Relaxed structures: LiCrAsI

In LiCrAsI, every I atom was replaced by Cl or Br. Each began in the structure of LiCrAsI, and the atoms and the lattice relaxed within its symmetry.

LiCrAsBr (P3m1), held on the lattice of LiCrAsI, spin-polarized, relaxed in PBE (GPAW):
{"group": "P3m1", "cell": {"a": 3.828, "c": 6.883}, "sites": [["As", "1c", "2/3", "1/3", 0.7212], ["Br", "1b", "1/3", "2/3", 0.2802], ["Cr", "1a", 0, 0, 0.5376], ["Li", "1a", 0, 0, 0.9609]]}
